Crystal record: Mg6S4TeSe (P1)

Mg6S4TeSe was built from Mg3S2Se (Cc) by rearranging the S and Se atoms into a pattern of space group Cm, then replacing 50% of the Se by Te in an ordered pattern.

How was it computed?
VASP relaxed the cell in HSE06, with PBE PAW potentials (Mg, S, Se, Te_GW), a 370 eV cutoff, Gaussian smearing of 0.02 eV, 25% exact exchange screened at 0.2 1/Å, and energies, forces and stresses corrected to twice the k-points along each axis by r2SCAN's change. A copy was also relaxed with r2SCAN (VASP).

Computing times, on virtual CPUs of a shared Intel Xeon server
Method | k-points | One run
HSE06 (VASP) | 3×3×3 | 5.6 min on 4 CPUs
r2SCAN (VASP) | 5×5×4 | 6 min on 2 CPUs
mBJ (VASP) | 5×5×4 | 6.5 min on 1 CPU
HSEsol (VASP) | 2×2×2 | 2.4 min on 2 CPUs
One run is the wall time to compute the 12-atom cell from scratch, at fixed geometry with those k-points, plus any analysis of its bands, orbitals and charges, which differs between methods. Semilocal runs correct the energies, forces and stresses of HSE06 (VASP) and HSEsol (VASP) for a coarse k-mesh, and a single run's time leaves them out.

Spin-orbit coupling is left out of the properties listed below, though the crystal holds Te. The formation energy's elemental references include the S8 molecule.

Where are the atoms?
data_Mg6S4TeSe
_symmetry_space_group_name_H-M 'P1'
_symmetry_Int_Tables_number 1
_cell_length_a 7.135
_cell_length_b 7.14
_cell_length_c 7.147
_cell_angle_alpha 80.54
_cell_angle_beta 60.06
_cell_angle_gamma 70.75
loop_
_atom_site_label
_atom_site_fract_x
_atom_site_fract_y
_atom_site_fract_z
Mg1 0.9104 0.0304 0.1645
Mg2 0.0998 0.4857 0.7986
Mg3 0.7251 0.4869 0.5209
Mg4 0.251 0.9969 0.4974
Mg5 0.5788 0.0107 0.835
Mg6 0.4374 0.4853 0.177
S1 0.376 0.627 0.4972
S2 0.8735 0.1233 0.5052
S3 0.2146 0.1227 0.8223
Te1 0.0408 0.6243 0.1641
S4 0.5413 0.1226 0.1694
Se1 0.7061 0.6278 0.8354

What is known of its stability?
At 0 K, the machine-learned potential PET-MAD-S 1.6 finds no imaginary vibration at the zone centre.

What does the calculation predict?
Property | Method and value
Band gap (eV) | HSE06 gives 3.46, r2SCAN gives 3.16
Formation energy (eV/atom) | HSE06 gives −1.411, r2SCAN gives −1.495
Volume per atom (Å³) | HSE06 gives 24.82, r2SCAN gives 24.78

In HSE06 the gap is direct; the valence edge is mainly Te p, Se p and S p; the conduction edge is mainly S s and Mg s.